Monoclinic PtNi3Al4 from first principles

PtNi3Al4 was modelled from PtNi3Ge4 (Pm; itself made from NiGe by substitution) by replacing Ge by Al.

PBE: plane-wave DFT, gave the structure
PET-OMat-S: machine-learned potential, relaxed for itself
r2SCAN+rVV10: meta-GGA DFT, relaxed for itself

Computing times, on virtual CPUs of a shared Intel Xeon (Granite Rapids) server
Method | k-points | One run
PBE | 7×10×6 | 2.6 min on 1 CPU
r2SCAN+rVV10 | 7×10×6 | 2.6 min on 2 CPUs
PET-OMat-S | n/a | under 1 s on 1 CPU
One run is the wall time to compute the 8-atom cell from scratch, at fixed geometry with those k-points, plus any analysis of its bands, orbitals and charges, which differs between methods.

The cell's proportions changed by 47% as it relaxed. The density of states is a broadened average over interpolated bands, and can be 20% or more from the value at the Fermi level itself. PBE: This metal's shear constants change too much with the k-mesh or smearing to give. The properties listed below are for a state with no moment on Ni.

The crystal is monoclinic (Pm). Its primitive cell in JSON:
{"lattice_angstrom": [[5.3554, 0.0, 0.7558], [0.0, 3.954, 0.0], [0.8253, 0.0, 5.0469]], "species": ["Ni", "Ni", "Ni", "Al", "Al", "Al", "Al", "Pt"], "fractional": [[0.6343, 0.0, 0.6178], [0.0982, 0.0, 0.8071], [0.9048, 0.5, 0.19], [0.6521, 0.0, 0.1055], [0.3525, 0.5, 0.8905], [0.0998, 0.0, 0.3069], [0.8845, 0.5, 0.6951], [0.3738, 0.5, 0.387]]}

Formation energy (eV/atom): PBE gives −0.672, PET-OMat-S gives −0.672, r2SCAN+rVV10 gives −0.684
Volume per atom (Å³): PBE gives 13.05, PET-OMat-S gives 12.99, r2SCAN+rVV10 gives 12.57
Bulk modulus (GPa): PBE gives 154, PET-OMat-S gives 154
Density of states at E_F (states/eV per atom): PBE gives 0.36, r2SCAN+rVV10 gives 0.33
Highest phonon at Γ (cm⁻¹): PBE gives 375, PET-OMat-S gives 376

It has no band gap in PBE.

At 0 K, PBE finds no imaginary vibration at the zone centre.